Monoclinic Zr2Nb2Cr6CoNi from first principles

This crystal was built from Nb2Cr3Co (R-3m) by making a 1 + 1 superlattice of Nb and Ta (11-20) planes ({110} on the underlying cubic axes), then replacing 50% of the Co by Ni in an ordered pattern, then replacing Ta by Zr.

Method
We optimised the atoms and lattice with plane-wave r2SCAN in our DFT code, keeping the symmetry. For comparison we relaxed it with the hybrid HSE06 (our DFT code) and PBEsol (our DFT code).

Computing times, on virtual CPUs of a shared AMD EPYC server
Method | k-points | One run
r2SCAN (our DFT code) | 6×7×5 | 1.7 min on 1 CPU
r2SCAN (VASP) | 6×7×5 | not given
PBEsol (our DFT code) | 6×7×5 | 66 s on 1 CPU
SCAN+rVV10 (VASP) | 6×7×5 | not given
r2SCAN+rVV10 (our DFT code) | 6×7×5 | 80 s on 1 CPU
HSEsol (our DFT code) | 6×7×5 | 89 s on 8 CPUs
HSE06 (our DFT code) | 6×7×5 | 2 min on 8 CPUs
One run is the wall time to compute the 12-atom cell from scratch, at fixed geometry with those k-points, plus any analysis of its bands, orbitals and charges, which differs between methods.

The properties listed below are for a state with no moment on Co, Cr or Ni. HSE06 tends to make a metal's bands too wide and its moments too large, so a GGA is often nearer to measurement. The density of states is a broadened average over interpolated bands, and can be 20% or more from the value at the Fermi level itself.

Structure
{"space_group": "P2/m (No. 10)", "abc_angstrom": [5.03, 4.808, 6.96], "angles": [90, 93.9, 90], "sites": [["Cr", "4o", 0.7443, 0.2577, 0.2437], ["Cr", "1d", 0.5, 0, 0], ["Cr", "1f", 0, 0.5, 0.5], ["Ni", "1a", 0, 0, 0], ["Co", "1h", 0.5, 0.5, 0.5], ["Zr", "2m", 0.2479, 0, 0.3728], ["Nb", "2n", 0.2516, 0.5, 0.1198]]}

Stability
At 0 K, the machine-learned potential MACE-MPA-0 finds no imaginary vibration in a supercell of 48 atoms. In r2SCAN it is unstable against its elements.

Properties
Property | r2SCAN | HSE06 | PBEsol
Formation energy (eV/atom) | 0.117 | 0.615 | −0.070
Volume per atom (Å³) | 13.99 | 13.80 | 13.71
Density of states within 0.4 eV of E_F (states/eV per atom) | 1.20 | 0.79 | 1.25

It has no band gap in r2SCAN. It has none in HSEsol or HSE06 either.